Relaxed structures: RuSi

In RuSi, one Ru atom in 16 was replaced by Co, Os or Ir. All runs used one cell of 32 atoms, in which the atoms and the lattice relaxed.

RuSi (P213), relaxed in r2SCAN:
{"group": "P2_13", "cell": {"a": 4.705}, "sites": [["Ru", "4a", 0.1295, 0.8705, 0.3705], ["Si", "4a", 0.1624, 0.6624, 0.8376]]}

Co substituting for Ru in RuSi (P213), 1 in 16, spin-polarized, relaxed in r2SCAN:
{"group": "R3", "cell": {"a": 13.253, "c": 8.143}, "sites": [["Co", "3a", 0, 0, 0.8838], ["Ru", "9b", 0, 0.4992, 0.8791], ["Ru", "9b", 0.0428, 0.7067, 0.707], ["Ru", "9b", 0.0436, 0.2035, 0.705], ["Ru", "9b", 0.1266, 0.0035, 0.3734], ["Ru", "9b", 0.1653, 0.4586, 0.7061], ["Si", "3a", 0, 0, 0.5946], ["Si", "9b", 0.0002, 0.4992, 0.587], ["Si", "9b", 0.023, 0.3873, 0.138], ["Si", "9b", 0.0248, 0.8882, 0.1378], ["Si", "9b", 0.0291, 0.8087, 0.4703], ["Si", "9b", 0.1911, 0.1402, 0.8034]]}

Co substituting for Ru in RuSi (P213), 1 in 16, spin-polarized, relaxed in PBEsol:
{"group": "R3", "cell": {"a": 13.214, "c": 8.11}, "sites": [["Co", "3a", 0, 0, 0.8841], ["Ru", "9b", 0.0001, 0.4996, 0.8807], ["Ru", "9b", 0.0436, 0.2035, 0.7049], ["Ru", "9b", 0.0436, 0.7067, 0.7067], ["Ru", "9b", 0.127, 0.0045, 0.3731], ["Ru", "9b", 0.1637, 0.4581, 0.7052], ["Si", "3a", 0, 0, 0.595], ["Si", "9b", 0.0233, 0.3872, 0.1375], ["Si", "9b", 0.0242, 0.8881, 0.1368], ["Si", "9b", 0.0296, 0.8089, 0.4698], ["Si", "9b", 0.1659, 0.3335, 0.9211], ["Si", "9b", 0.1906, 0.1405, 0.8045]]}

Os substituting for Ru in RuSi (P213), 1 in 16, relaxed in r2SCAN:
{"group": "R3", "cell": {"a": 13.322, "c": 8.151}, "sites": [["Os", "3a", 0, 0, 0.8784], ["Ru", "9b", 0.0429, 0.2076, 0.7071], ["Ru", "9b", 0.0435, 0.7069, 0.7069], ["Ru", "9b", 0.1266, 0.003, 0.3734], ["Ru", "9b", 0.1634, 0.457, 0.7069], ["Ru", "9b", 0.1664, 0.8331, 0.213], ["Si", "3a", 0, 0, 0.5856], ["Si", "9b", 0.0248, 0.8872, 0.1376], ["Si", "9b", 0.0252, 0.3873, 0.1374], ["Si", "9b", 0.0293, 0.8084, 0.4711], ["Si", "9b", 0.1668, 0.3339, 0.9209], ["Si", "9b", 0.1912, 0.7216, 0.471]]}

Os substituting for Ru in RuSi (P213), 1 in 16, relaxed in PBEsol:
{"group": "R3", "cell": {"a": 13.277, "c": 8.125}, "sites": [["Os", "3a", 0, 0, 0.8797], ["Ru", "9b", 0.0433, 0.2071, 0.7069], ["Ru", "9b", 0.0439, 0.7064, 0.7063], ["Ru", "9b", 0.127, 0.0038, 0.373], ["Ru", "9b", 0.1627, 0.4567, 0.7064], ["Ru", "9b", 0.1665, 0.8331, 0.2142], ["Si", "3a", 0, 0, 0.5862], ["Si", "9b", 0.0244, 0.8869, 0.1376], ["Si", "9b", 0.0248, 0.3871, 0.1373], ["Si", "9b", 0.0295, 0.8088, 0.4709], ["Si", "9b", 0.1668, 0.3339, 0.9215], ["Si", "9b", 0.1907, 0.7213, 0.4706]]}

Ir substituting for Ru in RuSi (P213), 1 in 16, spin-polarized, relaxed in r2SCAN:
{"group": "R3", "cell": {"a": 13.318, "c": 8.163}, "sites": [["Ir", "3a", 0, 0, 0.8783], ["Ru", "9b", 0.0429, 0.2072, 0.7055], ["Ru", "9b", 0.0436, 0.7071, 0.7072], ["Ru", "9b", 0.1266, 0.0032, 0.3734], ["Ru", "9b", 0.1638, 0.4578, 0.7072], ["Ru", "9b", 0.1664, 0.8329, 0.2128], ["Si", "3a", 0, 0, 0.5849], ["Si", "9b", 0.0244, 0.8862, 0.1398], ["Si", "9b", 0.025, 0.3867, 0.1371], ["Si", "9b", 0.0294, 0.8085, 0.4712], ["Si", "9b", 0.1661, 0.3336, 0.9206], ["Si", "9b", 0.1909, 0.7227, 0.4708]]}

Ir substituting for Ru in RuSi (P213), 1 in 16, spin-polarized, relaxed in PBEsol:
{"group": "R3", "cell": {"a": 13.273, "c": 8.137}, "sites": [["Ir", "3a", 0, 0, 0.8804], ["Ru", "9b", 0.0433, 0.2065, 0.7049], ["Ru", "9b", 0.0439, 0.7068, 0.707], ["Ru", "9b", 0.127, 0.004, 0.3729], ["Ru", "9b", 0.1628, 0.4571, 0.707], ["Ru", "9b", 0.1664, 0.833, 0.2138], ["Si", "3a", 0, 0, 0.5857], ["Si", "9b", 0.0001, 0.4993, 0.5878], ["Si", "9b", 0.024, 0.8862, 0.1394], ["Si", "9b", 0.0245, 0.3865, 0.1368], ["Si", "9b", 0.0296, 0.8089, 0.471], ["Si", "9b", 0.1906, 0.7224, 0.4708]]}
